Relaxed structures: FeCoNi

A uniaxial stress strained FeCoNi along [010]. Positive strain is tensile. Indices refer to the conventional cell of the ordered crystal (Imm2). The atoms and the rest of the lattice relaxed, so that the only stress is the imposed one.

FeCoNi (Imm2), -1% uniaxial strain along [010], spin-polarized, relaxed in PBEsol:
{"group": "Imm2", "cell": {"a": 2.456, "b": 3.48, "c": 7.483}, "sites": [["Co", "2a", 0, 0, 0.9996], ["Fe", "2a", 0, 0, 0.666], ["Ni", "2a", 0, 0, 0.3344]]}

FeCoNi (Imm2), -0.5% uniaxial strain along [010], spin-polarized, relaxed in PBEsol:
{"group": "Imm2", "cell": {"a": 2.45, "b": 3.497, "c": 7.47}, "sites": [["Co", "2a", 0, 0, 0.9995], ["Fe", "2a", 0, 0, 0.6661], ["Ni", "2a", 0, 0, 0.3344]]}

FeCoNi (Imm2), +0.5% uniaxial strain along [010], spin-polarized, relaxed in PBEsol:
{"group": "Imm2", "cell": {"a": 2.439, "b": 3.533, "c": 7.444}, "sites": [["Co", "2a", 0, 0, 0.9993], ["Fe", "2a", 0, 0, 0.6662], ["Ni", "2a", 0, 0, 0.3344]]}

FeCoNi (Imm2), +1% uniaxial strain along [010], spin-polarized, relaxed in PBEsol:
{"group": "Imm2", "cell": {"a": 2.434, "b": 3.55, "c": 7.431}, "sites": [["Co", "2a", 0, 0, 0.9992], ["Fe", "2a", 0, 0, 0.6663], ["Ni", "2a", 0, 0, 0.3344]]}

FeCoNi (Imm2), +1% uniaxial strain along [010], other dimensions held, spin-polarized, relaxed in PBEsol:
{"group": "Imm2", "cell": {"a": 2.445, "b": 3.55, "c": 7.457}, "sites": [["Co", "2a", 0, 0, 0.9993], ["Fe", "2a", 0, 0, 0.6663], ["Ni", "2a", 0, 0, 0.3345]]}
